Relaxed structures: LiUN2

Films of LiUN2 with (001) faces were cut to different thicknesses. Each has the bulk's composition, and bare surfaces. The in-plane lattice was held at the bulk's, and all atoms relaxed.

LiUN2 (I41/amd), spin-polarized, relaxed in PBEsol:
{"group": "I4_1/amd", "origin": 2, "cell": {"a": 4.324, "c": 11.015}, "sites": [["Li", "4b", 0, 0.25, 0.375], ["N", "8e", 0, 0.25, 0.0837], ["U", "4a", 0, 0.25, 0.875]]}

The (001) surface of LiUN2 (I41/amd), 5.5 Å film, spin-polarized, relaxed in PBEsol:
8
Lattice="4.3236 0 0 0 4.3236 0 0 0 16.6623" pbc="T T F"
U 2.162 0 6.996
N 2.162 2.162 6.993
N 0 0 7.465
Li 0 2.162 7.481
N 2.162 0 9.197
Li 2.162 2.162 9.181
U 0 0 9.667
N 0 2.162 9.669

The (001) surface of LiUN2 (I41/amd), 8.3 Å film, spin-polarized, relaxed in PBEsol:
12
Lattice="4.3236 0 0 0 4.3236 0 0 0 19.4155" pbc="T T F"
N 2.162 2.162 6.921
U 2.162 0 7.02
Li 0 2.162 7.234
N 0 0 7.423
N 2.162 0 9.253
U 0 0 9.708
Li 2.162 2.162 9.708
N 0 2.162 10.163
N 0 0 11.992
Li 2.162 0 12.181
U 0 2.162 12.395
N 2.162 2.162 12.494

The (001) surface of LiUN2 (I41/amd), 11.0 Å film, spin-polarized, relaxed in PBEsol:
16
Lattice="4.3236 0 0 0 4.3236 0 0 0 22.1686" pbc="T T F"
U 2.162 0 7.022
N 2.162 2.162 7.026
Li 0 2.162 7.32
N 0 0 7.43
N 2.162 0 9.194
Li 2.162 2.162 9.301
U 0 0 9.739
N 0 2.162 10.098
N 0 0 12.07
U 0 2.162 12.43
Li 2.162 0 12.867
N 2.162 2.162 12.974
N 0 2.162 14.739
Li 0 0 14.849
N 2.162 0 15.142
U 2.162 2.162 15.146

The (001) surface of LiUN2 (I41/amd), 13.8 Å film, spin-polarized, relaxed in PBEsol:
20
Lattice="4.3236 0 0 0 4.3236 0 0 0 24.9217" pbc="T T F"
U 2.162 0 7.017
N 2.162 2.162 7.019
Li 0 2.162 7.312
N 0 0 7.422
N 2.162 0 9.2
Li 2.162 2.162 9.322
U 0 0 9.726
N 0 2.162 10.097
N 0 0 11.992
Li 2.162 0 12.461
U 0 2.162 12.461
N 2.162 2.162 12.93
N 0 2.162 14.825
U 2.162 2.162 15.196
Li 0 0 15.6
N 2.162 0 15.722
N 2.162 2.162 17.499
Li 0 2.162 17.61
N 0 0 17.903
U 2.162 0 17.904
